Relaxed structures: FeCoB

Shear strain was applied to FeCoB between [010] and [100]. The strain is the decrease of the right angle between them, in hundredths of a radian. Indices refer to the conventional cell of the ordered crystal (Fmmm). On the tetragonal axes of the simpler crystal in which Fe and Co aren't told apart, [010] is of the type <110> and [100] is of the type <001>. Only the atoms relaxed in the strained cells.

FeCoB (Fmmm), +1.5% shear strain between [010] and [100], spin-polarized, relaxed in PBEsol (VASP):
{"group": "C2/m", "cell": {"a": 4.127, "b": 7.135, "c": 4.01, "beta": 120.1}, "sites": [["B", "4h", 0, 0.2496, 0.5], ["Co", "4g", 0, 0.3357, 0], ["Fe", "4i", 0.1667, 0, 0.3309]]}

FeCoB (Fmmm), +3% shear strain between [010] and [100], spin-polarized, relaxed in PBEsol (VASP):
{"group": "C2/m", "cell": {"a": 4.127, "b": 7.135, "c": 3.984, "beta": 119.46}, "sites": [["B", "4h", 0, 0.2492, 0.5], ["Co", "4g", 0, 0.3357, 0], ["Fe", "4i", 0.1681, 0, 0.331]]}

FeCoB (Fmmm), +4.5% shear strain between [010] and [100], spin-polarized, relaxed in PBEsol (VASP):
{"group": "C2/m", "cell": {"a": 4.128, "b": 7.135, "c": 3.957, "beta": 118.82}, "sites": [["B", "4h", 0, 0.2487, 0.5], ["Co", "4g", 0, 0.3356, 0], ["Fe", "4i", 0.1694, 0, 0.3311]]}
